Monoclinic Nb3WS3Se4Te from first principles

Nb3WS3Se4Te was modelled from W4S3Se4Te (Cm; itself made from WSe2 by substitution) by replacing 75% of the W by Nb in an ordered pattern.

How was it computed?
VASP relaxed the cell in r2SCAN+D3(BJ), with PBE PAW potentials (S, Se, Nb_sv, Te, W_sv), a 450 eV cutoff, Gaussian smearing of 0.1 eV. A copy was also relaxed with rev-vdW-DF2 (VASP).

Computing times, on virtual CPUs of a shared AMD EPYC server
Method | k-points | One run
r2SCAN+D3(BJ) (VASP) | 9×5×9 | 4.2 min on 16 CPUs
rev-vdW-DF2 (VASP) | 9×5×9 | 3.8 min on 12 CPUs
r2SCAN+rVV10 (VASP) | 9×5×9 | 8.3 min on 8 CPUs
One run is the wall time to compute the 12-atom cell from scratch, at fixed geometry with those k-points, plus any analysis of its bands, orbitals and charges, which differs between methods.

The formation energy's elemental references include the S8 molecule. The density of states is a broadened average over interpolated bands, and can be 20% or more from the value at the Fermi level itself.

Where are the atoms?
The crystal is monoclinic (Cm). Its primitive cell in POSCAR format:
Nb3WS3Se4Te
1.0
3.406 0 0
0 1.233 5.7584
-1.703 -13.1685 -0.1788
S Se Te Nb W
3 4 1 3 1
Direct
0.8102 0.4648 0.6205
0.1845 0.5298 0.3691
0.568 0.9107 0.1359
0.0616 0.4062 0.1233
0.9375 0.5919 0.8751
0.3088 0.9688 0.6176
0.6943 0.0346 0.3885
0.4414 0.0998 0.8828
0.6273 0.2968 0.2547
0.3694 0.672 0.7389
0.1269 0.8114 0.2539
0.8699 0.2132 0.7398

What does the calculation predict?
Method | Formation energy (eV/atom) | Volume per atom (Å³) | Density of states within 0.4 eV of E_F (states/eV per atom)
r2SCAN+D3(BJ) | −0.940 | 21.46 | 0.52
rev-vdW-DF2 | −0.863 | 21.38 | 0.61

It has no band gap in r2SCAN+D3(BJ). The tight-binding model GFN1-xTB has no result, as it relaxes the crystal to another structure.